Relaxed structures: Fe3Co2Ni3

In Fe3Co2Ni3, every Fe atom was replaced by Mn, Cu or Ru. Each began in the structure of Fe3Co2Ni3, and the atoms and the lattice relaxed within its symmetry.

Ru3Co2Ni3 (P-4m2), held on the lattice of Fe3Co2Ni3, spin-polarized, relaxed in PBEsol (GPAW):
{"group": "P-4m2", "cell": {"a": 3.467, "c": 7.173}, "sites": [["Co", "2g", 0, 0.5, 0.7556], ["Ni", "1a", 0, 0, 0], ["Ni", "1b", 0.5, 0.5, 0], ["Ni", "1c", 0.5, 0.5, 0.5], ["Ru", "1d", 0, 0, 0.5], ["Ru", "2g", 0, 0.5, 0.2461]]}
